Monoclinic Ti2AgCu3Al2 from first principles

The starting structure is that of Cu3Al (Pmmn), with 1/6 of the Cu replaced by Ag and 1/3 of the Cu replaced by Ti in one ordered arrangement.

How was it computed?
The geometry is from PBE (GPAW, 550 eV cutoff) under symmetry constraints. Values from the machine-learned potential PET-OMat-S follow a separate relaxation.

Computing times, on virtual CPUs of a shared server
Method | k-points | One run
PBE (GPAW) | 7×9×7 | 8.6 min on 8 CPUs
PET-OMat-S | n/a | under 1 s on 1 CPU
One run is the wall time to compute the 8-atom cell from scratch, at fixed geometry with those k-points, plus any analysis of its bands, orbitals and charges, which differs between methods.

The density of states is a broadened average over interpolated bands, and can be 20% or more from the value at the Fermi level itself. The spins were started parallel, and another order may lie lower.

Where are the atoms?
The crystal is monoclinic, Pm (No. 6), with a = 5.194 Å, b = 4.245 Å, c = 5.500 Å, β = 101.3°. Its sites are Al 1a (0.334, 0, 0.008), 1b (0.615, 1/2, 0.500); Ti 1a (0.888, 0, 0.309), 1b (0.121, 1/2, 0.688); Cu 1a (0.367, 0, 0.506), 1a (0.832, 0, 0.782), 1b (0.184, 1/2, 0.206); Ag 1b (0.660, 1/2, 0.001).

What does the calculation predict?
Property | PBE | PET-OMat-S
Formation energy (eV/atom) | −0.139 | −0.147
Spin moment per atom (μB) | 0.03 | n/a
Volume per atom (Å³) | 14.87 | 14.71
Bulk modulus (GPa) | n/a | 118
Density of states at E_F (states/eV per atom) | 0.77 | n/a

It has no band gap in PBE, and the states at the Fermi level are mainly Ti d. The force field EAM has no result, as it relaxes the parent to another structure.

What is known of its stability?
At 0 K, PET-OMat-S finds no imaginary vibration in a supercell of 64 atoms.